Cubic Sn3NbN from first principles

Sn3NbN was derived from Hf3TaN (Pm-3m) by replacing Ta by Nb, then replacing Hf by Sn.

How was it computed?
Structure relaxed by r2SCAN in the program VASP. Also run on that structure: the hybrid HSE06 (VASP). Relaxed separately: PBEsol (VASP) and the machine-learned potential PET-OMat-S.

Computing times, on virtual CPUs of a shared Intel Xeon server
Method | k-points | One run
r2SCAN (VASP) | 8×8×8 | not given
PBEsol (VASP) | 8×8×8 | not given
revTPSS (VASP) | 8×8×8 | not given
MS0 (VASP) | 8×8×8 | not given
HSE06 (VASP) | 8×8×8 | not given
PET-OMat-S | n/a | under 1 s on 1 CPU
PBEsol+DMFT (w2dynamics) | 14×14×14 | 7 min on 8 CPUs
One run is the wall time to compute the 5-atom cell from scratch, at fixed geometry with those k-points, plus any analysis of its bands, orbitals and charges, which differs between methods. HSE06 (VASP) takes its exact exchange from every second k-point along each axis. DMFT's k-points and times are for primitive cells, which can have fewer atoms, and one run covers its bands and all the iterations of its loop.

A machine-learned potential finds that this structure, once disturbed, distorts and gains at least 404 meV per atom. r2SCAN: This metal's shear constants change too much with the k-mesh or smearing to give. HSE06 tends to make a metal's bands too wide and its moments too large, so a GGA is often nearer to measurement. The density of states is a broadened average over interpolated bands, and can be 20% or more from the value at the Fermi level itself.

Where are the atoms?
The crystal is cubic (Pm-3m). Its primitive cell in POSCAR format:
Sn3NbN
1.0
4.5848 0 0
0 4.5848 0
0 0 4.5848
N Sn Nb
1 3 1
Direct
0.5 0.5 0.5
0 0.5 0.5
0.5 0 0.5
0.5 0.5 0
0 0 0

What is known of its stability?
At 0 K, PBEsol finds it unstable, with imaginary vibration at the zone centre (down to 35i cm⁻¹). In r2SCAN it is unstable against its elements.

What does the calculation predict?
Property | Method and value
Formation energy (eV/atom) | r2SCAN gives 0.718, PBEsol gives 0.568, PET-OMat-S gives 0.635
Volume per atom (Å³) | r2SCAN gives 19.27, PBEsol gives 18.94, PET-OMat-S gives 19.60
Bulk modulus (GPa) | r2SCAN gives 106, PBEsol gives 108
Density of states at E_F (states/eV per atom) | r2SCAN gives 0.59, HSE06 gives 0.44, PBEsol gives 0.68
Highest phonon at Γ (cm⁻¹) | PBEsol gives 305, PET-OMat-S gives 252

It has no band gap in r2SCAN. It has none in HSE06 either. Dynamical mean-field theory (PBEsol+DMFT in w2dynamics; U = 3.1 eV and J = 0.48 eV on Nb d; a static U of 6 eV on N p) describes the paramagnet at 600 K. Such results depend on U and J, and some true Mott insulators stay metals. The paramagnet is a Fermi liquid. It has a mass enhancement of 1.2 and no large unscreened d moment.